Computed properties of Ba5Sr3Ca2Zn2 (I4mm)

Ba5Sr3Ca2Zn2 was built from Ba4CaZn (P4/mmm) by replacing 37.5% of the Ba by Sr in an ordered pattern, then rearranging the Ba and Sr atoms into a pattern of space group I4mm.

Method
The geometry is from r2SCAN (our DFT code, 500 eV cutoff) under symmetry constraints. Single-point runs followed with the hybrid HSE06 (our DFT code). Values from PBEsol (our DFT code) follow a separate relaxation.

Computing times, on virtual CPUs of a shared AMD EPYC server
Method | k-points | One run
r2SCAN (our DFT code) | 5×5×5 | 2.8 min on 1 CPU
r2SCAN (VASP) | 5×5×5 | not given
PBEsol (our DFT code) | 5×5×5 | 62 s on 1 CPU
MS-B86bl (VASP) | 5×5×5 | not given
r2SCAN+SOC (our DFT code) | 5×5×5 | 85 s on 4 CPUs
HSE06 (our DFT code) | 5×5×5 | 2.8 min on 12 CPUs
HSE12s+SOC (our DFT code) | 5×5×5 | 7.3 min on 16 CPUs
One run is the wall time to compute the 12-atom cell from scratch, at fixed geometry with those k-points, plus any analysis of its bands, orbitals and charges, which differs between methods.

HSE06 tends to make a metal's bands too wide and its moments too large, so a GGA is often nearer to measurement. The density of states is a broadened average over interpolated bands, and can be 20% or more from the value at the Fermi level itself.

Structure
The crystal is tetragonal (I4mm). Its primitive cell in POSCAR format:
Ba5Sr3Ca2Zn2
1.0
-4.128 4.1161 0
-4.1161 -4.128 0
4.1221 0.0059 17.0522
Ca Zn Ba Sr
2 2 5 3
Direct
0.001 0.001 0.002
0.501 0.501 0.002
0.2534 0.7534 0.5068
0.7549 0.2549 0.5099
0.1962 0.1962 0.3924
0.6962 0.6962 0.3924
0.0911 0.5911 0.1822
0.4089 0.9089 0.8178
0.9076 0.4076 0.8151
0.3061 0.3061 0.6121
0.8061 0.8061 0.6121
0.5897 0.0897 0.1794

Properties
Property | Method and value
Formation energy (eV/atom) | r2SCAN gives −0.038, PBEsol gives −0.031
Volume per atom (Å³) | r2SCAN gives 48.29, PBEsol gives 44.35
Bulk modulus (GPa) | PBEsol gives 14
Density of states within 0.4 eV of E_F (states/eV per atom) | r2SCAN gives 1.24, HSE06 gives 1.05, PBEsol gives 1.33
Shear modulus (GPa) | PBEsol gives 9
Debye temperature from elasticity (K) | PBEsol gives 147

It has no band gap in r2SCAN. It has none in HSE06 or HSE12s+SOC either.

Stability
At 0 K, the machine-learned potential PET-OMat-S finds no imaginary vibration in a supercell of 48 atoms. In r2SCAN another ordering, of space group I4mm, lies 18 meV/atom lower.